Relaxed structures: La2ZnN2

In La2ZnN2, one Zn atom in 5 was replaced by Al or Ga. All runs used one cell of 25 atoms, in which the atoms and the lattice relaxed.

La2ZnN2 (I4/mmm), relaxed in PBEsol (our DFT code):
{"group": "I4/mmm", "cell": {"a": 3.735, "c": 12.56}, "sites": [["La", "4e", 0, 0, 0.3488], ["N", "4e", 0, 0, 0.1576], ["Zn", "2a", 0, 0, 0]]}

La2ZnN2 (I4/mmm), relaxed in BEEF-vdW (VASP):
{"group": "I4/mmm", "cell": {"a": 3.782, "c": 12.919}, "sites": [["La", "4e", 0, 0, 0.3482], ["N", "4e", 0, 0, 0.1596], ["Zn", "2a", 0, 0, 0]]}

La2ZnN2 (I4/mmm), relaxed in r2SCAN+SOC (our DFT code):
{"group": "I4/mmm", "cell": {"a": 3.77, "c": 12.721}, "sites": [["La", "4e", 0, 0, 0.3487], ["N", "4e", 0, 0, 0.1573], ["Zn", "2a", 0, 0, 0]]}

La2ZnN2 (I4/mmm), relaxed in HSE06 (our DFT code):
{"group": "I4/mmm", "cell": {"a": 3.752, "c": 12.842}, "sites": [["La", "4e", 0, 0, 0.3471], ["N", "4e", 0, 0, 0.1574], ["Zn", "2a", 0, 0, 0]]}

Al substituting for Zn in La2ZnN2 (I4/mmm), 1 in 5, relaxed in r2SCAN (our DFT code):
{"group": "I4/m", "cell": {"a": 8.451, "c": 12.66}, "sites": [["Al", "2a", 0, 0, 0], ["La", "4e", 0, 0, 0.3499], ["La", "16i", 0.1017, 0.7009, 0.1516], ["N", "4e", 0, 0, 0.1607], ["N", "16i", 0.0981, 0.705, 0.3443], ["Zn", "8h", 0.1082, 0.6773, 0.5]]}

Al substituting for Zn in La2ZnN2 (I4/mmm), 1 in 5, relaxed in PBEsol (our DFT code):
{"group": "I4/m", "cell": {"a": 8.366, "c": 12.527}, "sites": [["Al", "2a", 0, 0, 0], ["La", "4e", 0, 0, 0.3507], ["La", "16i", 0.1009, 0.7006, 0.1518], ["N", "4e", 0, 0, 0.1605], ["N", "16i", 0.0987, 0.7031, 0.3439], ["Zn", "8h", 0.1072, 0.6839, 0.5]]}

Al substituting for Zn in La2ZnN2 (I4/mmm), 1 in 5, relaxed in BEEF-vdW (VASP):
{"group": "I4/m", "cell": {"a": 8.474, "c": 12.839}, "sites": [["Al", "2a", 0, 0, 0], ["La", "4e", 0, 0, 0.3486], ["La", "16i", 0.102, 0.7008, 0.1517], ["N", "4e", 0, 0, 0.16], ["N", "16i", 0.0983, 0.7052, 0.3418], ["Zn", "8h", 0.1077, 0.6779, 0.5]]}

Al substituting for Zn in La2ZnN2 (I4/mmm), 1 in 5, relaxed in r2SCAN+SOC (our DFT code):
{"group": "I4/m", "cell": {"a": 8.449, "c": 12.663}, "sites": [["Al", "2a", 0, 0, 0], ["La", "4e", 0, 0, 0.3499], ["La", "16i", 0.1019, 0.701, 0.1516], ["N", "4e", 0, 0, 0.1606], ["N", "16i", 0.0981, 0.7052, 0.3444], ["Zn", "8h", 0.1082, 0.6769, 0.5]]}

Al substituting for Zn in La2ZnN2 (I4/mmm), 1 in 5, relaxed in HSE06 (our DFT code):
{"group": "I4/m", "cell": {"a": 8.409, "c": 12.753}, "sites": [["Al", "2a", 0, 0, 0], ["La", "4e", 0, 0, 0.3482], ["La", "16i", 0.1025, 0.7014, 0.1527], ["N", "4e", 0, 0, 0.1615], ["N", "16i", 0.0979, 0.7064, 0.3441], ["Zn", "8h", 0.1093, 0.6715, 0.5]]}

Ga substituting for Zn in La2ZnN2 (I4/mmm), 1 in 5, relaxed in r2SCAN (our DFT code):
{"group": "I4/m", "cell": {"a": 8.418, "c": 12.771}, "sites": [["Ga", "2a", 0, 0, 0], ["La", "4e", 0, 0, 0.3561], ["La", "16i", 0.1002, 0.7046, 0.1531], ["N", "4e", 0, 0, 0.1771], ["N", "16i", 0.1001, 0.7026, 0.3462], ["Zn", "8h", 0.1015, 0.6738, 0.5]]}

Ga substituting for Zn in La2ZnN2 (I4/mmm), 1 in 5, relaxed in PBEsol (our DFT code):
{"group": "I4/m", "cell": {"a": 8.339, "c": 12.609}, "sites": [["Ga", "2a", 0, 0, 0], ["La", "4e", 0, 0, 0.3558], ["La", "16i", 0.0997, 0.7037, 0.1528], ["N", "4e", 0, 0, 0.1745], ["N", "16i", 0.0994, 0.7013, 0.3452], ["Zn", "8h", 0.1029, 0.681, 0.5]]}

Ga substituting for Zn in La2ZnN2 (I4/mmm), 1 in 5, relaxed in BEEF-vdW (VASP):
{"group": "I4/m", "cell": {"a": 8.445, "c": 12.975}, "sites": [["Ga", "2a", 0, 0, 0], ["La", "4e", 0, 0, 0.3552], ["La", "16i", 0.1006, 0.7046, 0.1537], ["N", "4e", 0, 0, 0.1787], ["N", "16i", 0.1006, 0.7027, 0.3439], ["Zn", "8h", 0.1004, 0.6714, 0.5]]}

Ga substituting for Zn in La2ZnN2 (I4/mmm), 1 in 5, relaxed in r2SCAN+SOC (our DFT code):
{"group": "I4/m", "cell": {"a": 8.417, "c": 12.773}, "sites": [["Ga", "2a", 0, 0, 0], ["La", "4e", 0, 0, 0.3561], ["La", "16i", 0.1002, 0.7046, 0.1531], ["N", "4e", 0, 0, 0.1771], ["N", "16i", 0.1, 0.7026, 0.3462], ["Zn", "8h", 0.1015, 0.6737, 0.5]]}

Ga substituting for Zn in La2ZnN2 (I4/mmm), 1 in 5, relaxed in HSE06 (our DFT code):
{"group": "I4/m", "cell": {"a": 8.372, "c": 12.9}, "sites": [["Ga", "2a", 0, 0, 0], ["La", "4e", 0, 0, 0.3542], ["La", "16i", 0.1013, 0.7049, 0.1544], ["N", "4e", 0, 0, 0.1774], ["N", "16i", 0.1016, 0.7047, 0.3457], ["Zn", "8h", 0.1007, 0.6642, 0.5]]}
